Relaxed structures: Mg2CdZn4O7

One point defect at a time was put into Mg2CdZn4O7: O vacancy (site 2 of 7); Mg-on-Zn antisite (site 1 of 4). The perfect cell has 42 atoms. Its lattice was held, and the atoms relaxed.

Mg2CdZn4O7 (R3m), relaxed in HSE06:
{"group": "R3m", "cell": {"a": 3.266, "c": 56.645}, "sites": [["Cd", "3a", 0, 0, 0.7155], ["Mg", "3a", 0, 0, 0.1448], ["Mg", "3a", 0, 0, 0.4318], ["O", "3a", 0, 0, 0.0312], ["O", "3a", 0, 0, 0.1795], ["O", "3a", 0, 0, 0.3186], ["O", "3a", 0, 0, 0.4666], ["O", "3a", 0, 0, 0.6056], ["O", "3a", 0, 0, 0.7543], ["O", "3a", 0, 0, 0.8927], ["Zn", "3a", 0, 0, 0.2838], ["Zn", "3a", 0, 0, 0.5708], ["Zn", "3a", 0, 0, 0.8579], ["Zn", "3a", 0, 0, 0.9966]]}

Mg2CdZn4O7 (R3m), relaxed in r2SCAN+D3(BJ)-ATM:
{"group": "R3m", "cell": {"a": 3.249, "c": 56.425}, "sites": [["Cd", "3a", 0, 0, 0.2844], ["Mg", "3a", 0, 0, 0.568], ["Mg", "3a", 0, 0, 0.855], ["O", "3a", 0, 0, 0.1072], ["O", "3a", 0, 0, 0.2455], ["O", "3a", 0, 0, 0.3944], ["O", "3a", 0, 0, 0.5332], ["O", "3a", 0, 0, 0.6817], ["O", "3a", 0, 0, 0.8202], ["O", "3a", 0, 0, 0.9693], ["Zn", "3a", 0, 0, 0.0037], ["Zn", "3a", 0, 0, 0.1419], ["Zn", "3a", 0, 0, 0.4292], ["Zn", "3a", 0, 0, 0.7164]]}

A neutral O vacancy (site 2 of 7) in Mg2CdZn4O7 (R3m), 42-atom cell, relaxed in HSE06:
41
Lattice="-4.8995 -2.8287 0 -4.8995 2.8287 0 -1.6332 -0.9429 -18.8817" pbc="T T T"
O -8.171 -0.946 -17.155
O -4.894 -0.946 -17.156
O -1.633 -0.937 -17.156
Cd -6.532 0 -16.154
Cd -4.9 -2.829 -16.137
Cd -3.267 0 -16.137
O -9.8 -0.001 -13.933
O -6.533 0 -13.941
O -3.268 0 -13.933
Mg -6.533 -1.885 -13.305
Mg -8.165 0.942 -13.305
Mg -4.902 0.942 -13.302
O -6.533 -1.885 -11.326
O -8.166 0.942 -11.326
O -4.9 0.942 -11.321
Mg -8.164 -0.942 -10.658
Mg -4.9 -0.946 -10.658
Mg -1.636 -0.942 -10.658
O -4.9 -0.953 -8.684
O -8.158 -0.938 -8.684
O -1.642 -0.938 -8.684
Zn -9.799 -0.017 -7.999
Zn -6.518 0.008 -7.999
Zn -3.281 0.008 -7.999
O -9.799 -0.035 -6.021
O -6.503 0.017 -6.021
O -3.297 0.017 -6.021
Zn -6.533 -1.886 -5.418
Zn -3.267 -1.886 -5.418
Zn -4.9 0.943 -5.191
O -6.532 -1.886 -3.435
O -3.266 -1.885 -3.435
Zn -8.248 -0.99 -2.869
Zn -4.899 -0.845 -2.87
Zn -6.448 1.838 -2.87
O -8.18 -0.951 -0.896
O -4.899 -0.925 -0.897
O -6.517 1.877 -0.897
Zn -4.899 -2.816 -0.237
Zn -6.542 -0.006 -0.237
Zn -3.255 -0.006 -0.237

A neutral O vacancy (site 2 of 7) in Mg2CdZn4O7 (R3m), 42-atom cell, relaxed in PBEsol:
41
Lattice="-4.8854 -2.8206 0 -4.8854 2.8206 0 -1.6285 -0.9402 -18.8243" pbc="T T T"
O -8.149 -0.944 -17.144
O -4.877 -0.945 -17.144
O -1.628 -0.931 -17.144
Cd -4.885 -2.821 -16.096
Cd -6.513 0.001 -16.119
Cd -3.257 0 -16.096
O -9.771 -0.001 -13.899
O -6.513 0 -13.912
O -3.258 0 -13.899
Mg -6.514 -1.878 -13.274
Mg -8.141 0.939 -13.274
Mg -4.888 0.939 -13.269
O -6.514 -1.88 -11.285
O -8.142 0.94 -11.285
O -4.886 0.94 -11.277
Mg -8.14 -0.939 -10.607
Mg -4.885 -0.944 -10.607
Mg -1.632 -0.938 -10.607
O -4.886 -0.954 -8.621
O -8.131 -0.934 -8.621
O -1.641 -0.933 -8.621
Zn -9.771 -0.022 -7.942
Zn -6.495 0.011 -7.942
Zn -3.277 0.011 -7.942
O -9.771 -0.049 -5.969
O -6.472 0.024 -5.969
O -3.3 0.024 -5.969
Zn -6.514 -1.88 -5.395
Zn -3.257 -1.881 -5.395
Zn -4.886 0.94 -5.1
O -6.514 -1.88 -3.418
O -3.257 -1.88 -3.418
Zn -8.253 -1.004 -2.89
Zn -4.885 -0.812 -2.891
Zn -6.403 1.817 -2.891
O -8.162 -0.952 -0.923
O -4.885 -0.916 -0.924
O -6.493 1.869 -0.924
Zn -4.885 -2.801 -0.268
Zn -6.53 -0.009 -0.268
Zn -3.24 -0.009 -0.268

A neutral O vacancy (site 2 of 7) in Mg2CdZn4O7 (R3m), 42-atom cell, relaxed in r2SCAN:
41
Lattice="-4.8859 -2.8209 0 -4.8859 2.8209 0 -1.6286 -0.9403 -18.8531" pbc="T T T"
O -8.151 -0.945 -17.169
O -4.878 -0.945 -17.169
O -1.629 -0.931 -17.169
Cd -4.886 -2.821 -16.117
Cd -6.514 0 -16.14
Cd -3.258 0 -16.117
O -9.772 -0.001 -13.907
O -6.514 0.001 -13.919
O -3.258 0.001 -13.907
Mg -6.514 -1.878 -13.28
Mg -8.141 0.939 -13.28
Mg -4.888 0.939 -13.276
O -6.514 -1.88 -11.298
O -8.142 0.94 -11.298
O -4.886 0.94 -11.29
Mg -8.14 -0.939 -10.624
Mg -4.885 -0.944 -10.624
Mg -1.631 -0.938 -10.624
O -4.886 -0.954 -8.646
O -8.132 -0.934 -8.646
O -1.64 -0.933 -8.646
Zn -9.772 -0.022 -7.961
Zn -6.495 0.011 -7.961
Zn -3.276 0.011 -7.961
O -9.772 -0.048 -5.988
O -6.473 0.024 -5.988
O -3.299 0.024 -5.988
Zn -6.515 -1.881 -5.408
Zn -3.257 -1.881 -5.408
Zn -4.886 0.94 -5.115
O -6.515 -1.881 -3.43
O -3.257 -1.881 -3.43
Zn -8.252 -1.003 -2.894
Zn -4.886 -0.814 -2.894
Zn -6.405 1.817 -2.894
O -8.163 -0.952 -0.926
O -4.886 -0.918 -0.926
O -6.495 1.869 -0.926
Zn -4.886 -2.802 -0.267
Zn -6.531 -0.009 -0.267
Zn -3.241 -0.009 -0.267

A neutral O vacancy (site 2 of 7) in Mg2CdZn4O7 (R3m), 42-atom cell, relaxed in r2SCAN+D3(BJ)-ATM:
41
Lattice="-4.874 -2.814 0 -4.874 2.814 0 -1.6247 -0.938 -18.8084" pbc="T T T"
O -8.131 -0.942 -17.131
O -4.866 -0.943 -17.131
O -1.625 -0.928 -17.131
Cd -4.874 -2.814 -16.077
Cd -6.498 0 -16.101
Cd -3.25 0 -16.077
O -9.748 -0.001 -13.872
O -6.498 0 -13.885
O -3.25 0.001 -13.872
Mg -6.499 -1.874 -13.248
Mg -8.121 0.937 -13.248
Mg -4.876 0.937 -13.243
O -6.498 -1.875 -11.27
O -8.122 0.938 -11.27
O -4.875 0.938 -11.262
Mg -8.121 -0.936 -10.598
Mg -4.873 -0.942 -10.598
Mg -1.627 -0.936 -10.598
O -4.874 -0.952 -8.625
O -8.111 -0.931 -8.625
O -1.637 -0.931 -8.625
Zn -9.748 -0.023 -7.941
Zn -6.479 0.011 -7.941
Zn -3.269 0.011 -7.941
O -9.748 -0.051 -5.972
O -6.455 0.025 -5.972
O -3.294 0.025 -5.972
Zn -6.499 -1.876 -5.395
Zn -3.25 -1.876 -5.395
Zn -4.874 0.938 -5.094
O -6.499 -1.876 -3.42
O -3.249 -1.876 -3.42
Zn -8.24 -1.005 -2.892
Zn -4.874 -0.803 -2.893
Zn -6.382 1.808 -2.893
O -8.144 -0.95 -0.928
O -4.874 -0.914 -0.928
O -6.478 1.864 -0.928
Zn -4.874 -2.794 -0.27
Zn -6.516 -0.01 -0.27
Zn -3.232 -0.01 -0.27

A neutral Mg-on-Zn antisite (site 1 of 4) in Mg2CdZn4O7 (R3m), 42-atom cell, relaxed in HSE06:
42
Lattice="-4.8995 -2.8287 0 -4.8995 2.8287 0 -1.6332 -0.9429 -18.8817" pbc="T T T"
O -8.166 -0.943 -17.12
O -4.899 -0.943 -17.12
O -1.633 -0.943 -17.115
Cd -4.9 -2.829 -16.117
Cd -6.533 0 -16.117
Cd -3.266 0 -16.117
O -4.899 -2.829 -13.918
O -6.533 0 -13.918
O -3.267 0 -13.918
Mg -6.533 -1.886 -13.302
Mg -3.266 -1.886 -13.302
Mg -4.9 0.943 -13.302
O -6.533 -1.886 -11.33
O -3.266 -1.886 -11.33
O -4.9 0.943 -11.33
Mg -8.166 -0.943 -10.679
Mg -4.9 -0.943 -10.679
Mg -1.633 -0.943 -10.679
O -8.166 -0.943 -8.713
O -4.9 -0.943 -8.713
O -1.633 -0.943 -8.713
Zn -4.9 -2.829 -8.046
Zn -6.533 0 -8.046
Zn -3.266 0 -8.046
O -4.899 -2.829 -6.076
O -6.533 0 -6.075
O -3.266 0 -6.075
Zn -6.532 -1.886 -5.428
Zn -3.267 -1.886 -5.428
Zn -4.899 0.943 -5.428
O -6.532 -1.886 -3.455
O -3.267 -1.886 -3.455
O -4.899 0.944 -3.455
Zn -8.162 -0.945 -2.804
Zn -4.899 -0.939 -2.804
Zn -1.636 -0.945 -2.804
O -4.899 -0.955 -0.832
O -8.177 -0.937 -0.832
O -1.622 -0.937 -0.832
Mg -4.899 -2.829 -0.178
Zn -6.533 0 -0.203
Zn -3.266 0 -0.203

A neutral Mg-on-Zn antisite (site 1 of 4) in Mg2CdZn4O7 (R3m), 42-atom cell, relaxed in PBEsol:
42
Lattice="-4.8854 -2.8206 0 -4.8854 2.8206 0 -1.6285 -0.9402 -18.8243" pbc="T T T"
O -8.143 -0.94 -17.099
O -4.886 -0.94 -17.099
O -1.629 -0.94 -17.066
Cd -4.88 -2.817 -16.065
Cd -6.514 -0.007 -16.065
Cd -3.263 0.003 -16.065
O -4.884 -2.82 -13.876
O -6.514 -0.001 -13.876
O -3.258 0.001 -13.876
Mg -6.514 -1.881 -13.267
Mg -3.256 -1.88 -13.268
Mg -4.886 0.941 -13.267
O -6.514 -1.88 -11.29
O -3.256 -1.88 -11.29
O -4.885 0.941 -11.29
Mg -8.142 -0.94 -10.635
Mg -4.885 -0.94 -10.635
Mg -1.628 -0.94 -10.635
O -8.142 -0.94 -8.662
O -4.885 -0.94 -8.662
O -1.628 -0.94 -8.662
Zn -4.885 -2.82 -8.008
Zn -6.514 0 -8.007
Zn -3.257 0 -8.007
O -4.885 -2.821 -6.046
O -6.514 0 -6.044
O -3.257 0 -6.044
Zn -6.513 -1.881 -5.41
Zn -3.257 -1.881 -5.41
Zn -4.885 0.941 -5.41
O -6.512 -1.882 -3.445
O -3.259 -1.882 -3.445
O -4.886 0.942 -3.445
Zn -8.137 -0.943 -2.806
Zn -4.886 -0.934 -2.806
Zn -1.634 -0.943 -2.806
O -8.147 -0.938 -0.843
O -4.886 -0.945 -0.843
O -1.625 -0.938 -0.843
Mg -4.886 -2.821 -0.187
Zn -6.514 0 -0.225
Zn -3.257 0 -0.225

A neutral Mg-on-Zn antisite (site 1 of 4) in Mg2CdZn4O7 (R3m), 42-atom cell, relaxed in r2SCAN:
42
Lattice="-4.8859 -2.8209 0 -4.8859 2.8209 0 -1.6286 -0.9403 -18.8531" pbc="T T T"
O -8.143 -0.94 -17.125
O -4.886 -0.94 -17.125
O -1.629 -0.94 -17.103
Cd -4.882 -2.819 -16.089
Cd -6.515 -0.005 -16.089
Cd -3.261 0.002 -16.089
O -4.885 -2.82 -13.887
O -6.514 -0.001 -13.887
O -3.258 0 -13.887
Mg -6.514 -1.881 -13.275
Mg -3.257 -1.88 -13.275
Mg -4.886 0.941 -13.275
O -6.514 -1.881 -11.303
O -3.257 -1.88 -11.303
O -4.886 0.94 -11.303
Mg -8.143 -0.94 -10.651
Mg -4.886 -0.94 -10.651
Mg -1.629 -0.94 -10.65
O -8.143 -0.94 -8.685
O -4.886 -0.94 -8.685
O -1.629 -0.94 -8.685
Zn -4.886 -2.821 -8.023
Zn -6.514 0 -8.022
Zn -3.257 0 -8.022
O -4.886 -2.821 -6.06
O -6.515 0 -6.059
O -3.257 0 -6.059
Zn -6.514 -1.881 -5.42
Zn -3.258 -1.881 -5.42
Zn -4.886 0.941 -5.42
O -6.513 -1.881 -3.454
O -3.259 -1.881 -3.454
O -4.886 0.942 -3.454
Zn -8.139 -0.943 -2.81
Zn -4.886 -0.935 -2.81
Zn -1.633 -0.943 -2.81
O -4.886 -0.951 -0.846
O -8.152 -0.935 -0.846
O -1.62 -0.935 -0.845
Mg -4.886 -2.821 -0.19
Zn -6.515 0 -0.224
Zn -3.257 0 -0.224

A neutral Mg-on-Zn antisite (site 1 of 4) in Mg2CdZn4O7 (R3m), 42-atom cell, relaxed in r2SCAN+D3(BJ)-ATM:
42
Lattice="-4.874 -2.814 0 -4.874 2.814 0 -1.6247 -0.938 -18.8084" pbc="T T T"
O -8.123 -0.938 -17.085
O -4.874 -0.938 -17.085
O -1.625 -0.938 -17.063
Cd -4.87 -2.812 -16.048
Cd -6.499 -0.005 -16.048
Cd -3.253 0.002 -16.048
O -4.873 -2.814 -13.852
O -6.499 -0.001 -13.852
O -3.25 0 -13.852
Mg -6.499 -1.876 -13.243
Mg -3.249 -1.876 -13.243
Mg -4.874 0.938 -13.243
O -6.499 -1.876 -11.276
O -3.249 -1.876 -11.276
O -4.874 0.938 -11.276
Mg -8.123 -0.938 -10.626
Mg -4.874 -0.938 -10.626
Mg -1.625 -0.938 -10.626
O -8.123 -0.938 -8.665
O -4.874 -0.938 -8.665
O -1.625 -0.938 -8.665
Zn -4.874 -2.814 -8.006
Zn -6.499 0 -8.005
Zn -3.249 0 -8.005
O -4.874 -2.814 -6.047
O -6.499 0 -6.046
O -3.249 0 -6.046
Zn -6.498 -1.876 -5.408
Zn -3.25 -1.876 -5.408
Zn -4.874 0.938 -5.408
O -6.497 -1.877 -3.446
O -3.251 -1.877 -3.446
O -4.874 0.939 -3.446
Zn -8.119 -0.94 -2.804
Zn -4.874 -0.933 -2.804
Zn -1.629 -0.94 -2.804
O -8.133 -0.932 -0.844
O -4.874 -0.949 -0.844
O -1.615 -0.932 -0.844
Mg -4.874 -2.814 -0.19
Zn -6.499 0 -0.224
Zn -3.249 0 -0.224
